Relaxed structures: Hf2Ta2NbC5

One point defect at a time was put into Hf2Ta2NbC5: C vacancy (next to 3 Hf and 3 Nb); Hf-on-Ta antisite (site 1 of 2). The perfect cell has 30 atoms. Its lattice was held, and the atoms relaxed.

A neutral C vacancy (next to 3 Hf and 3 Nb) in Hf2Ta2NbC5 (Cm), 30-atom cell, relaxed in r2SCAN:
29
Lattice="0 5.554 0 -4.8099 2.777 0 -1.6033 0.9257 13.0849" pbc="T T T"
C -4.809 2.777 0.074
C -3.207 5.553 0.074
Nb -3.337 3.778 1.427
Nb -1.603 6.329 1.427
Nb -4.679 6.555 1.427
C -3.198 1.855 2.647
C -4.818 4.633 2.649
C -1.603 4.619 2.647
Ta -1.604 2.777 3.813
Ta -4.808 2.777 3.969
Ta -3.206 5.552 3.969
C -1.604 0.943 5.201
C -3.192 3.694 5.2
C -4.825 6.471 5.201
Ta -3.185 1.874 6.499
Ta -4.826 4.638 6.499
Ta -1.612 4.599 6.499
C -4.808 2.778 7.731
C -3.207 5.551 7.731
C -1.606 2.779 7.751
Hf -1.603 0.93 9.094
Hf -3.203 3.701 9.15
Hf -4.814 6.478 9.094
C -4.814 4.631 10.486
C -1.6 4.63 10.486
C -3.207 7.401 10.486
Hf -1.533 2.736 11.775
Hf -3.206 5.635 11.771
Hf -4.88 8.291 11.771

A neutral C vacancy (next to 3 Hf and 3 Nb) in Hf2Ta2NbC5 (Cm), 30-atom cell, relaxed in PBE (doubtful: it relaxed to a cell whose proportions differ from the given one's by over 8%):
29
Lattice="0 5.5657 0 -4.8201 2.7829 0 -1.6067 0.9276 13.1178" pbc="T T T"
C -4.82 2.783 0.08
C -3.213 5.565 0.08
Nb -3.342 3.784 1.431
Nb -1.607 6.344 1.431
Nb -4.691 6.568 1.431
C -3.204 1.86 2.649
C -1.606 4.628 2.649
C -4.829 4.643 2.65
Ta -1.607 2.783 3.83
Ta -4.819 2.783 3.971
Ta -3.213 5.564 3.971
C -1.607 0.945 5.213
C -3.199 3.702 5.212
C -4.835 6.485 5.213
Ta -3.194 1.874 6.515
Ta -4.834 4.646 6.515
Ta -1.614 4.612 6.515
C -4.818 2.784 7.751
C -1.609 2.784 7.769
C -3.213 5.563 7.751
Hf -1.607 0.932 9.119
Hf -4.824 6.491 9.119
Hf -3.21 3.709 9.172
C -4.824 4.641 10.515
C -1.603 4.64 10.514
C -3.213 7.416 10.514
Hf -1.538 2.743 11.808
Hf -3.213 5.644 11.803
Hf -4.888 8.309 11.803

A neutral Hf-on-Ta antisite (site 1 of 2) in Hf2Ta2NbC5 (Cm), 30-atom cell, relaxed in r2SCAN:
30
Lattice="0 5.554 0 -4.8099 2.777 0 -1.6033 0.9257 13.0849" pbc="T T T"
C -4.81 2.777 0.084
C -1.603 2.777 0.069
C -3.206 5.554 0.084
Nb -1.604 0.933 1.36
Nb -3.2 3.699 1.36
Nb -4.817 6.477 1.36
C -4.793 4.619 2.649
C -1.603 4.648 2.648
C -3.223 7.396 2.648
Ta -4.81 2.777 3.917
Hf -1.603 2.777 3.926
Ta -3.207 5.554 3.917
C -3.221 3.711 5.226
C -4.796 6.488 5.227
C -1.603 6.463 5.227
Ta -3.202 1.853 6.495
Ta -4.815 4.631 6.495
Ta -1.603 4.623 6.495
C -4.81 2.777 7.748
C -3.207 5.554 7.748
C -1.603 2.777 7.762
Hf -1.604 0.927 9.128
Hf -3.206 3.702 9.126
Hf -4.811 6.479 9.128
C -3.206 1.852 10.463
C -4.81 4.628 10.463
C -1.604 4.628 10.463
Hf -4.809 2.777 11.81
Hf -1.604 2.777 11.813
Hf -3.206 5.553 11.81

A neutral Hf-on-Ta antisite (site 1 of 2) in Hf2Ta2NbC5 (Cm), 30-atom cell, relaxed in PBE (doubtful: it relaxed to a cell whose proportions differ from the given one's by over 8%):
30
Lattice="0 5.5657 0 -4.8201 2.7829 0 -1.6067 0.9276 13.1178" pbc="T T T"
C -4.82 2.783 0.088
C -1.607 2.783 0.074
C -3.213 5.566 0.088
Nb -1.607 0.934 1.364
Nb -3.208 3.707 1.363
Nb -4.826 6.49 1.364
C -1.607 4.658 2.65
C -3.231 7.411 2.65
C -4.803 4.628 2.65
Ta -4.82 2.783 3.926
Hf -1.606 2.783 3.933
Ta -3.213 5.566 3.926
C -3.228 3.719 5.237
C -4.805 6.502 5.238
C -1.607 6.476 5.238
Ta -3.209 1.857 6.51
Ta -4.825 4.641 6.511
Ta -1.606 4.633 6.51
C -4.82 2.783 7.768
C -1.607 2.783 7.781
C -3.214 5.566 7.768
Hf -3.213 3.71 9.149
Hf -1.607 0.928 9.151
Hf -4.821 6.493 9.151
C -3.213 1.856 10.491
C -4.82 4.638 10.491
C -1.607 4.637 10.491
Hf -4.82 2.783 11.843
Hf -1.607 2.783 11.845
Hf -3.213 5.565 11.843
